Relaxed structures: HfTaSe4

In HfTaSe4, every Ta atom was replaced by Nb, Mo or W. Each began in the structure of HfTaSe4, and the atoms and the lattice relaxed within its symmetry.

HfTaSe4 (P-3m1), relaxed in r2SCAN+rVV10 (our DFT code):
{"group": "P-3m1", "cell": {"a": 3.625, "c": 24.909}, "sites": [["Hf", "2c", 0, 0, 0.3737], ["Se", "2d", "1/3", "2/3", 0.1868], ["Se", "2d", "1/3", "2/3", 0.4383], ["Se", "2d", "1/3", "2/3", 0.6911], ["Se", "2d", "1/3", "2/3", 0.9395], ["Ta", "2c", 0, 0, 0.1237]]}

HfTaSe4 (P-3m1), relaxed in rVV10 (our DFT code):
{"group": "P-3m1", "cell": {"a": 3.671, "c": 24.93}, "sites": [["Hf", "2c", 0, 0, 0.3738], ["Se", "2d", "1/3", "2/3", 0.1881], ["Se", "2d", "1/3", "2/3", 0.4395], ["Se", "2d", "1/3", "2/3", 0.6922], ["Se", "2d", "1/3", "2/3", 0.9406], ["Ta", "2c", 0, 0, 0.1238]]}

HfTaSe4 (P-3m1), relaxed in LDA (VASP):
{"group": "P-3m1", "cell": {"a": 3.536, "c": 24.105}, "sites": [["Hf", "2c", 0, 0, 0.3739], ["Se", "2d", "1/3", "2/3", 0.1903], ["Se", "2d", "1/3", "2/3", 0.4415], ["Se", "2d", "1/3", "2/3", 0.6941], ["Se", "2d", "1/3", "2/3", 0.9424], ["Ta", "2c", 0, 0, 0.124]]}

HfTaSe4 (P-3m1), relaxed in vdW-DF3-opt2 (Quantum ESPRESSO):
{"group": "P-3m1", "cell": {"a": 3.603, "c": 24.634}, "sites": [["Hf", "2c", 0, 0, 0.3738], ["Se", "2d", "1/3", "2/3", 0.1884], ["Se", "2d", "1/3", "2/3", 0.4398], ["Se", "2d", "1/3", "2/3", 0.6924], ["Se", "2d", "1/3", "2/3", 0.9408], ["Ta", "2c", 0, 0, 0.1238]]}

HfTaSe4 (P-3m1), relaxed in r2SCAN+rVV10+SOC (our DFT code):
{"group": "P-3m1", "cell": {"a": 3.624, "c": 24.91}, "sites": [["Hf", "2c", 0, 0, 0.3737], ["Se", "2d", "1/3", "2/3", 0.1869], ["Se", "2d", "1/3", "2/3", 0.4383], ["Se", "2d", "1/3", "2/3", 0.6911], ["Se", "2d", "1/3", "2/3", 0.9395], ["Ta", "2c", 0, 0, 0.1237]]}

HfTaSe4 (P-3m1), relaxed in optB88-vdW (SIESTA):
{"group": "P-3m1", "cell": {"a": 3.675, "c": 25.07}, "sites": [["Hf", "2c", 0, 0, 0.3738], ["Se", "2d", "1/3", "2/3", 0.1873], ["Se", "2d", "1/3", "2/3", 0.4385], ["Se", "2d", "1/3", "2/3", 0.6909], ["Se", "2d", "1/3", "2/3", 0.9401], ["Ta", "2c", 0, 0, 0.1236]]}

HfNbSe4 (P-3m1), relaxed in rVV10 (our DFT code):
{"group": "P-3m1", "cell": {"a": 3.675, "c": 24.855}, "sites": [["Hf", "2c", 0, 0, 0.3735], ["Nb", "2c", 0, 0, 0.1233], ["Se", "2d", "1/3", "2/3", 0.1882], ["Se", "2d", "1/3", "2/3", 0.4393], ["Se", "2d", "1/3", "2/3", 0.6926], ["Se", "2d", "1/3", "2/3", 0.9416]]}

HfNbSe4 (P-3m1), relaxed in vdW-DF3-opt2 (Quantum ESPRESSO):
{"group": "P-3m1", "cell": {"a": 3.604, "c": 24.541}, "sites": [["Hf", "2c", 0, 0, 0.3733], ["Nb", "2c", 0, 0, 0.1231], ["Se", "2d", "1/3", "2/3", 0.1883], ["Se", "2d", "1/3", "2/3", 0.4396], ["Se", "2d", "1/3", "2/3", 0.6931], ["Se", "2d", "1/3", "2/3", 0.9421]]}

HfNbSe4 (P-3m1), relaxed in optB88-vdW (SIESTA):
{"group": "P-3m1", "cell": {"a": 3.677, "c": 25.09}, "sites": [["Hf", "2c", 0, 0, 0.3738], ["Nb", "2c", 0, 0, 0.1236], ["Se", "2d", "1/3", "2/3", 0.1877], ["Se", "2d", "1/3", "2/3", 0.4384], ["Se", "2d", "1/3", "2/3", 0.6908], ["Se", "2d", "1/3", "2/3", 0.9405]]}

HfMoSe4 (P-3m1), unstable to distortion according to a learned potential, relaxed in r2SCAN+rVV10 (our DFT code):
{"group": "P-3m1", "cell": {"a": 3.573, "c": 24.598}, "sites": [["Hf", "2c", 0, 0, 0.3714], ["Mo", "2c", 0, 0, 0.121], ["Se", "2d", "1/3", "2/3", 0.1839], ["Se", "2d", "1/3", "2/3", 0.4378], ["Se", "2d", "1/3", "2/3", 0.6951], ["Se", "2d", "1/3", "2/3", 0.942]]}

HfMoSe4 (P-3m1), unstable to distortion according to a learned potential, relaxed in rVV10 (our DFT code):
{"group": "P-3m1", "cell": {"a": 3.618, "c": 24.685}, "sites": [["Hf", "2c", 0, 0, 0.3716], ["Mo", "2c", 0, 0, 0.1214], ["Se", "2d", "1/3", "2/3", 0.1853], ["Se", "2d", "1/3", "2/3", 0.4389], ["Se", "2d", "1/3", "2/3", 0.696], ["Se", "2d", "1/3", "2/3", 0.9427]]}

HfMoSe4 (P-3m1), unstable to distortion according to a learned potential, relaxed in vdW-DF3-opt2 (Quantum ESPRESSO):
{"group": "P-3m1", "cell": {"a": 3.542, "c": 24.373}, "sites": [["Hf", "2c", 0, 0, 0.3715], ["Mo", "2c", 0, 0, 0.1212], ["Se", "2d", "1/3", "2/3", 0.1856], ["Se", "2d", "1/3", "2/3", 0.4393], ["Se", "2d", "1/3", "2/3", 0.6967], ["Se", "2d", "1/3", "2/3", 0.9432]]}

HfMoSe4 (P-3m1), unstable to distortion according to a learned potential, relaxed in optB88-vdW (SIESTA):
{"group": "P-3m1", "cell": {"a": 3.627, "c": 24.95}, "sites": [["Hf", "2c", 0, 0, 0.3723], ["Mo", "2c", 0, 0, 0.1221], ["Se", "2d", "1/3", "2/3", 0.1854], ["Se", "2d", "1/3", "2/3", 0.438], ["Se", "2d", "1/3", "2/3", 0.6936], ["Se", "2d", "1/3", "2/3", 0.9412]]}

HfWSe4 (P-3m1), unstable to distortion according to a learned potential, relaxed in rVV10 (our DFT code):
{"group": "P-3m1", "cell": {"a": 3.619, "c": 24.763}, "sites": [["Hf", "2c", 0, 0, 0.3722], ["Se", "2d", "1/3", "2/3", 0.1857], ["Se", "2d", "1/3", "2/3", 0.4392], ["Se", "2d", "1/3", "2/3", 0.6952], ["Se", "2d", "1/3", "2/3", 0.9415], ["W", "2c", 0, 0, 0.1222]]}

HfWSe4 (P-3m1), unstable to distortion according to a learned potential, relaxed in LDA (VASP):
{"group": "P-3m1", "cell": {"a": 3.478, "c": 23.913}, "sites": [["Hf", "2c", 0, 0, 0.3723], ["Se", "2d", "1/3", "2/3", 0.1887], ["Se", "2d", "1/3", "2/3", 0.4415], ["Se", "2d", "1/3", "2/3", 0.6975], ["Se", "2d", "1/3", "2/3", 0.943], ["W", "2c", 0, 0, 0.1229]]}

HfWSe4 (P-3m1), unstable to distortion according to a learned potential, relaxed in vdW-DF3-opt2 (Quantum ESPRESSO):
{"group": "P-3m1", "cell": {"a": 3.545, "c": 24.473}, "sites": [["Hf", "2c", 0, 0, 0.3722], ["Se", "2d", "1/3", "2/3", 0.1862], ["Se", "2d", "1/3", "2/3", 0.4397], ["Se", "2d", "1/3", "2/3", 0.6957], ["Se", "2d", "1/3", "2/3", 0.9418], ["W", "2c", 0, 0, 0.1222]]}

HfWSe4 (P-3m1), unstable to distortion according to a learned potential, relaxed in r2SCAN+rVV10+SOC (our DFT code):
{"group": "P-3m1", "cell": {"a": 3.57, "c": 24.741}, "sites": [["Hf", "2c", 0, 0, 0.3722], ["Se", "2d", "1/3", "2/3", 0.1844], ["Se", "2d", "1/3", "2/3", 0.4382], ["Se", "2d", "1/3", "2/3", 0.694], ["Se", "2d", "1/3", "2/3", 0.9405], ["W", "2c", 0, 0, 0.122]]}

HfWSe4 (P-3m1), unstable to distortion according to a learned potential, relaxed in optB88-vdW (SIESTA):
{"group": "P-3m1", "cell": {"a": 3.628, "c": 24.954}, "sites": [["Hf", "2c", 0, 0, 0.3724], ["Se", "2d", "1/3", "2/3", 0.1854], ["Se", "2d", "1/3", "2/3", 0.438], ["Se", "2d", "1/3", "2/3", 0.6936], ["Se", "2d", "1/3", "2/3", 0.9411], ["W", "2c", 0, 0, 0.1222]]}
